Relaxed structures: Nb5Au

In Nb5Au, a fraction x of the Nb atoms was replaced by Ta. Every composition used one cell of 6 atoms with 5 of these sites, and the atoms and the lattice relaxed.

Nb5Au (Cmmm), relaxed in r2SCAN:
{"group": "Cmmm", "cell": {"a": 4.658, "b": 13.5, "c": 3.392}, "sites": [["Au", "2c", 0, 0.5, 0.5], ["Nb", "2a", 0, 0, 0], ["Nb", "4i", 0, 0.3279, 0], ["Nb", "4j", 0, 0.1625, 0.5]]}

Nb5Au (Cmmm), relaxed in PBEsol:
{"group": "Cmmm", "cell": {"a": 4.607, "b": 13.405, "c": 3.367}, "sites": [["Au", "2c", 0, 0.5, 0.5], ["Nb", "2a", 0, 0, 0], ["Nb", "4i", 0, 0.328, 0], ["Nb", "4j", 0, 0.1624, 0.5]]}

Nb5Au (Cmmm), relaxed in r2SCAN+SOC:
{"group": "Cmmm", "cell": {"a": 4.647, "b": 13.487, "c": 3.397}, "sites": [["Au", "2c", 0, 0.5, 0.5], ["Nb", "2a", 0, 0, 0], ["Nb", "4i", 0, 0.3283, 0], ["Nb", "4j", 0, 0.1623, 0.5]]}

Nb5Au (Cmmm), relaxed in HSEsol:
{"group": "Cmmm", "cell": {"a": 4.628, "b": 13.336, "c": 3.349}, "sites": [["Au", "2c", 0, 0.5, 0.5], ["Nb", "2a", 0, 0, 0], ["Nb", "4i", 0, 0.3271, 0], ["Nb", "4j", 0, 0.1624, 0.5]]}

Nb5Au (Cmmm), relaxed in HSE06:
{"group": "Cmmm", "cell": {"a": 4.667, "b": 13.434, "c": 3.37}, "sites": [["Au", "2c", 0, 0.5, 0.5], ["Nb", "2a", 0, 0, 0], ["Nb", "4i", 0, 0.3269, 0], ["Nb", "4j", 0, 0.1626, 0.5]]}

Ta2Nb3Au (Cmmm), relaxed in r2SCAN:
{"group": "Cmmm", "cell": {"a": 4.655, "b": 13.493, "c": 3.399}, "sites": [["Au", "2c", 0, 0.5, 0.5], ["Nb", "2a", 0, 0, 0], ["Nb", "4i", 0, 0.3295, 0], ["Ta", "4j", 0, 0.1641, 0.5]]}

Ta2Nb3Au (Cmmm), relaxed in PBEsol:
{"group": "Cmmm", "cell": {"a": 4.604, "b": 13.401, "c": 3.381}, "sites": [["Au", "2c", 0, 0.5, 0.5], ["Nb", "2a", 0, 0, 0], ["Nb", "4i", 0, 0.3295, 0], ["Ta", "4j", 0, 0.1638, 0.5]]}

Ta2Nb3Au (Cmmm), relaxed in HSEsol:
{"group": "Cmmm", "cell": {"a": 4.627, "b": 13.332, "c": 3.366}, "sites": [["Au", "2c", 0, 0.5, 0.5], ["Nb", "2a", 0, 0, 0], ["Nb", "4i", 0, 0.3289, 0], ["Ta", "4j", 0, 0.1638, 0.5]]}

Ta2Nb3Au (Cmmm), relaxed in HSE06:
{"group": "Cmmm", "cell": {"a": 4.668, "b": 13.432, "c": 3.386}, "sites": [["Au", "2c", 0, 0.5, 0.5], ["Nb", "2a", 0, 0, 0], ["Nb", "4i", 0, 0.3288, 0], ["Ta", "4j", 0, 0.1641, 0.5]]}

Ta3Nb2Au (Cmmm), relaxed in r2SCAN:
{"group": "Cmmm", "cell": {"a": 4.634, "b": 13.496, "c": 3.398}, "sites": [["Au", "2c", 0, 0.5, 0.5], ["Nb", "4j", 0, 0.1622, 0.5], ["Ta", "2a", 0, 0, 0], ["Ta", "4i", 0, 0.3281, 0]]}

Ta3Nb2Au (Cmmm), relaxed in PBEsol:
{"group": "Cmmm", "cell": {"a": 4.591, "b": 13.419, "c": 3.377}, "sites": [["Au", "2c", 0, 0.5, 0.5], ["Nb", "4j", 0, 0.1623, 0.5], ["Ta", "2a", 0, 0, 0], ["Ta", "4i", 0, 0.3283, 0]]}

Ta3Nb2Au (Cmmm), relaxed in r2SCAN+SOC:
{"group": "Cmmm", "cell": {"a": 4.622, "b": 13.488, "c": 3.401}, "sites": [["Au", "2c", 0, 0.5, 0.5], ["Nb", "4j", 0, 0.162, 0.5], ["Ta", "2a", 0, 0, 0], ["Ta", "4i", 0, 0.3286, 0]]}

Ta3Nb2Au (Cmmm), relaxed in HSEsol:
{"group": "Cmmm", "cell": {"a": 4.62, "b": 13.38, "c": 3.353}, "sites": [["Au", "2c", 0, 0.5, 0.5], ["Nb", "4j", 0, 0.1622, 0.5], ["Ta", "2a", 0, 0, 0], ["Ta", "4i", 0, 0.3271, 0]]}

Ta3Nb2Au (Cmmm), relaxed in HSE06:
{"group": "Cmmm", "cell": {"a": 4.668, "b": 13.468, "c": 3.372}, "sites": [["Au", "2c", 0, 0.5, 0.5], ["Nb", "4j", 0, 0.1625, 0.5], ["Ta", "2a", 0, 0, 0], ["Ta", "4i", 0, 0.3265, 0]]}

Ta4NbAu (Amm2), relaxed in r2SCAN:
{"group": "Amm2", "cell": {"a": 3.402, "b": 4.634, "c": 13.487}, "sites": [["Au", "2b", 0.5, 0, 0.5006], ["Nb", "2b", 0.5, 0, 0.8371], ["Ta", "2a", 0, 0, 0.3289], ["Ta", "2a", 0, 0, 0.6713], ["Ta", "2a", 0, 0, 0.9991], ["Ta", "2b", 0.5, 0, 0.1629]]}

Ta4NbAu (Amm2), relaxed in PBEsol:
{"group": "Amm2", "cell": {"a": 3.384, "b": 4.592, "c": 13.409}, "sites": [["Au", "2b", 0.5, 0, 0.5005], ["Nb", "2b", 0.5, 0, 0.8372], ["Ta", "2a", 0, 0, 0.3291], ["Ta", "2a", 0, 0, 0.6712], ["Ta", "2a", 0, 0, 0.9991], ["Ta", "2b", 0.5, 0, 0.1629]]}

Ta4NbAu (Amm2), relaxed in HSEsol:
{"group": "Amm2", "cell": {"a": 3.363, "b": 4.622, "c": 13.364}, "sites": [["Au", "2b", 0.5, 0, 0.5006], ["Nb", "2b", 0.5, 0, 0.8371], ["Ta", "2a", 0, 0, 0.3282], ["Ta", "2a", 0, 0, 0.6724], ["Ta", "2a", 0, 0, 0.9987], ["Ta", "2b", 0.5, 0, 0.163]]}

Ta4NbAu (Amm2), relaxed in HSE06:
{"group": "Amm2", "cell": {"a": 3.381, "b": 4.67, "c": 13.46}, "sites": [["Au", "2b", 0.5, 0, 0.5007], ["Nb", "2b", 0.5, 0, 0.8368], ["Ta", "2a", 0, 0, 0.3278], ["Ta", "2a", 0, 0, 0.6729], ["Ta", "2a", 0, 0, 0.9986], ["Ta", "2b", 0.5, 0, 0.1632]]}

Ta5Au (Cmmm), relaxed in r2SCAN:
{"group": "Cmmm", "cell": {"a": 4.633, "b": 13.48, "c": 3.407}, "sites": [["Au", "2c", 0, 0.5, 0.5], ["Ta", "2a", 0, 0, 0], ["Ta", "4i", 0, 0.3296, 0], ["Ta", "4j", 0, 0.1638, 0.5]]}

Ta5Au (Cmmm), relaxed in PBEsol:
{"group": "Cmmm", "cell": {"a": 4.591, "b": 13.399, "c": 3.393}, "sites": [["Au", "2c", 0, 0.5, 0.5], ["Ta", "2a", 0, 0, 0], ["Ta", "4i", 0, 0.3297, 0], ["Ta", "4j", 0, 0.1636, 0.5]]}

Ta5Au (Cmmm), relaxed in r2SCAN+SOC:
{"group": "Cmmm", "cell": {"a": 4.624, "b": 13.464, "c": 3.41}, "sites": [["Au", "2c", 0, 0.5, 0.5], ["Ta", "2a", 0, 0, 0], ["Ta", "4i", 0, 0.3301, 0], ["Ta", "4j", 0, 0.1638, 0.5]]}

Ta5Au (Cmmm), relaxed in HSEsol:
{"group": "Cmmm", "cell": {"a": 4.623, "b": 13.363, "c": 3.371}, "sites": [["Au", "2c", 0, 0.5, 0.5], ["Ta", "2a", 0, 0, 0], ["Ta", "4i", 0, 0.3288, 0], ["Ta", "4j", 0, 0.1637, 0.5]]}

Ta5Au (Cmmm), relaxed in HSE06:
{"group": "Cmmm", "cell": {"a": 4.686, "b": 13.455, "c": 3.382}, "sites": [["Au", "2c", 0, 0.5, 0.5], ["Ta", "2a", 0, 0, 0], ["Ta", "4i", 0, 0.3284, 0], ["Ta", "4j", 0, 0.1642, 0.5]]}
